Relaxed structures: Pd2Ge

Biaxial strain was applied to Pd2Ge in the (0001) plane. Positive strain is tensile. The atoms and the rest of the lattice relaxed, so that the only stress is the imposed one.

Pd2Ge (P-62m), relaxed in rev-vdW-DF2 (VASP):
{"group": "P-62m", "cell": {"a": 6.73, "c": 3.467}, "sites": [["Ge", "1a", 0, 0, 0], ["Ge", "2d", "1/3", "2/3", 0.5], ["Pd", "3f", 0, 0.3916, 0], ["Pd", "3g", 0, 0.7307, 0.5]]}

Pd2Ge (P-62m), relaxed in LAK (VASP):
{"group": "P-62m", "cell": {"a": 6.803, "c": 3.602}, "sites": [["Ge", "1a", 0, 0, 0], ["Ge", "2d", "1/3", "2/3", 0.5], ["Pd", "3f", 0, 0.3941, 0], ["Pd", "3g", 0, 0.7344, 0.5]]}

Pd2Ge (P-62m), relaxed in HSE12s (our DFT code):
{"group": "P-62m", "cell": {"a": 6.658, "c": 3.478}, "sites": [["Ge", "1a", 0, 0, 0], ["Ge", "2d", "1/3", "2/3", 0.5], ["Pd", "3f", 0, 0.3943, 0], ["Pd", "3g", 0, 0.7336, 0.5]]}

Pd2Ge (P-62m), -1% biaxial strain in the (0001) plane, relaxed in r2SCAN (our DFT code):
{"group": "P-62m", "cell": {"a": 6.608, "c": 3.566}, "sites": [["Ge", "1a", 0, 0, 0], ["Ge", "2d", "1/3", "2/3", 0.5], ["Pd", "3f", 0, 0.3948, 0], ["Pd", "3g", 0, 0.7349, 0.5]]}

Pd2Ge (P-62m), -1% biaxial strain in the (0001) plane, relaxed in PBEsol (our DFT code):
{"group": "P-62m", "cell": {"a": 6.621, "c": 3.483}, "sites": [["Ge", "1a", 0, 0, 0], ["Ge", "2d", "1/3", "2/3", 0.5], ["Pd", "3f", 0, 0.3931, 0], ["Pd", "3g", 0, 0.733, 0.5]]}

Pd2Ge (P-62m), -1% biaxial strain in the (0001) plane, relaxed in rev-vdW-DF2 (VASP):
{"group": "P-62m", "cell": {"a": 6.663, "c": 3.528}, "sites": [["Ge", "1a", 0, 0, 0], ["Ge", "2d", "1/3", "2/3", 0.5], ["Pd", "3f", 0, 0.3939, 0], ["Pd", "3g", 0, 0.7334, 0.5]]}

Pd2Ge (P-62m), -1% biaxial strain in the (0001) plane, relaxed in LAK (VASP):
{"group": "P-62m", "cell": {"a": 6.735, "c": 3.658}, "sites": [["Ge", "1a", 0, 0, 0], ["Ge", "2d", "1/3", "2/3", 0.5], ["Pd", "3f", 0, 0.3963, 0], ["Pd", "3g", 0, 0.7362, 0.5]]}

Pd2Ge (P-62m), -1% biaxial strain in the (0001) plane, relaxed in MS-B86bl (VASP):
{"group": "P-62m", "cell": {"a": 6.579, "c": 3.54}, "sites": [["Ge", "1a", 0, 0, 0], ["Ge", "2d", "1/3", "2/3", 0.5], ["Pd", "3f", 0, 0.3952, 0], ["Pd", "3g", 0, 0.7351, 0.5]]}

Pd2Ge (P-62m), -2% biaxial strain in the (0001) plane, relaxed in r2SCAN (our DFT code):
{"group": "P-62m", "cell": {"a": 6.541, "c": 3.629}, "sites": [["Ge", "1a", 0, 0, 0], ["Ge", "2d", "1/3", "2/3", 0.5], ["Pd", "3f", 0, 0.3966, 0], ["Pd", "3g", 0, 0.737, 0.5]]}

Pd2Ge (P-62m), -2% biaxial strain in the (0001) plane, relaxed in PBEsol (our DFT code):
{"group": "P-62m", "cell": {"a": 6.554, "c": 3.544}, "sites": [["Ge", "1a", 0, 0, 0], ["Ge", "2d", "1/3", "2/3", 0.5], ["Pd", "3f", 0, 0.3954, 0], ["Pd", "3g", 0, 0.7355, 0.5]]}

Pd2Ge (P-62m), -2% biaxial strain in the (0001) plane, relaxed in rev-vdW-DF2 (VASP):
{"group": "P-62m", "cell": {"a": 6.595, "c": 3.591}, "sites": [["Ge", "1a", 0, 0, 0], ["Ge", "2d", "1/3", "2/3", 0.5], ["Pd", "3f", 0, 0.396, 0], ["Pd", "3g", 0, 0.7358, 0.5]]}

Pd2Ge (P-62m), -2% biaxial strain in the (0001) plane, relaxed in LAK (VASP):
{"group": "P-62m", "cell": {"a": 6.667, "c": 3.72}, "sites": [["Ge", "1a", 0, 0, 0], ["Ge", "2d", "1/3", "2/3", 0.5], ["Pd", "3f", 0, 0.3975, 0], ["Pd", "3g", 0, 0.7376, 0.5]]}

Pd2Ge (P-62m), -2% biaxial strain in the (0001) plane, relaxed in MS-B86bl (VASP):
{"group": "P-62m", "cell": {"a": 6.513, "c": 3.598}, "sites": [["Ge", "1a", 0, 0, 0], ["Ge", "2d", "1/3", "2/3", 0.5], ["Pd", "3f", 0, 0.3969, 0], ["Pd", "3g", 0, 0.7372, 0.5]]}

Pd2Ge (P-62m), -3% biaxial strain in the (0001) plane, relaxed in r2SCAN (our DFT code):
{"group": "P-62m", "cell": {"a": 6.474, "c": 3.69}, "sites": [["Ge", "1a", 0, 0, 0], ["Ge", "2d", "1/3", "2/3", 0.5], ["Pd", "3f", 0, 0.3982, 0], ["Pd", "3g", 0, 0.7387, 0.5]]}

Pd2Ge (P-62m), -3% biaxial strain in the (0001) plane, relaxed in PBEsol (our DFT code):
{"group": "P-62m", "cell": {"a": 6.487, "c": 3.607}, "sites": [["Ge", "1a", 0, 0, 0], ["Ge", "2d", "1/3", "2/3", 0.5], ["Pd", "3f", 0, 0.3974, 0], ["Pd", "3g", 0, 0.7377, 0.5]]}

Pd2Ge (P-62m), -3% biaxial strain in the (0001) plane, relaxed in rev-vdW-DF2 (VASP):
{"group": "P-62m", "cell": {"a": 6.528, "c": 3.652}, "sites": [["Ge", "1a", 0, 0, 0], ["Ge", "2d", "1/3", "2/3", 0.5], ["Pd", "3f", 0, 0.398, 0], ["Pd", "3g", 0, 0.7379, 0.5]]}

Pd2Ge (P-62m), -3% biaxial strain in the (0001) plane, relaxed in LAK (VASP):
{"group": "P-62m", "cell": {"a": 6.599, "c": 3.789}, "sites": [["Ge", "1a", 0, 0, 0], ["Ge", "2d", "1/3", "2/3", 0.5], ["Pd", "3f", 0, 0.3983, 0], ["Pd", "3g", 0, 0.7388, 0.5]]}

Pd2Ge (P-62m), -3% biaxial strain in the (0001) plane, relaxed in MS-B86bl (VASP):
{"group": "P-62m", "cell": {"a": 6.446, "c": 3.666}, "sites": [["Ge", "1a", 0, 0, 0], ["Ge", "2d", "1/3", "2/3", 0.5], ["Pd", "3f", 0, 0.3987, 0], ["Pd", "3g", 0, 0.7391, 0.5]]}

Pd2Ge (P-62m), -3% biaxial strain in the (0001) plane, relaxed in HSE12s (our DFT code):
{"group": "P-62m", "cell": {"a": 6.458, "c": 3.651}, "sites": [["Ge", "1a", 0, 0, 0], ["Ge", "2d", "1/3", "2/3", 0.5], ["Pd", "3f", 0, 0.3989, 0], ["Pd", "3g", 0, 0.7387, 0.5]]}

Pd2Ge (P-62m), -3% biaxial strain in the (0001) plane, relaxed in HSE06 (our DFT code):
{"group": "P-62m", "cell": {"a": 6.467, "c": 3.659}, "sites": [["Ge", "1a", 0, 0, 0], ["Ge", "2d", "1/3", "2/3", 0.5], ["Pd", "3f", 0, 0.3985, 0], ["Pd", "3g", 0, 0.7386, 0.5]]}

Pd2Ge (P-62m), -3% biaxial strain in the (0001) plane, other dimensions held, relaxed in r2SCAN (our DFT code):
{"group": "P-62m", "cell": {"a": 6.474, "c": 3.508}, "sites": [["Ge", "1a", 0, 0, 0], ["Ge", "2d", "1/3", "2/3", 0.5], ["Pd", "3f", 0, 0.3967, 0], ["Pd", "3g", 0, 0.7361, 0.5]]}

Pd2Ge (P-62m), -3% biaxial strain in the (0001) plane, other dimensions held, relaxed in PBEsol (our DFT code):
{"group": "P-62m", "cell": {"a": 6.487, "c": 3.419}, "sites": [["Ge", "1a", 0, 0, 0], ["Ge", "2d", "1/3", "2/3", 0.5], ["Pd", "3f", 0, 0.3948, 0], ["Pd", "3g", 0, 0.7338, 0.5]]}

Pd2Ge (P-62m), -3% biaxial strain in the (0001) plane, other dimensions held, relaxed in rev-vdW-DF2 (VASP):
{"group": "P-62m", "cell": {"a": 6.528, "c": 3.467}, "sites": [["Ge", "1a", 0, 0, 0], ["Ge", "2d", "1/3", "2/3", 0.5], ["Pd", "3f", 0, 0.3956, 0], ["Pd", "3g", 0, 0.7344, 0.5]]}

Pd2Ge (P-62m), -3% biaxial strain in the (0001) plane, other dimensions held, relaxed in LAK (VASP):
{"group": "P-62m", "cell": {"a": 6.599, "c": 3.602}, "sites": [["Ge", "1a", 0, 0, 0], ["Ge", "2d", "1/3", "2/3", 0.5], ["Pd", "3f", 0, 0.3976, 0], ["Pd", "3g", 0, 0.737, 0.5]]}

Pd2Ge (P-62m), -3% biaxial strain in the (0001) plane, other dimensions held, relaxed in MS-B86bl (VASP):
{"group": "P-62m", "cell": {"a": 6.446, "c": 3.493}, "sites": [["Ge", "1a", 0, 0, 0], ["Ge", "2d", "1/3", "2/3", 0.5], ["Pd", "3f", 0, 0.397, 0], ["Pd", "3g", 0, 0.7362, 0.5]]}
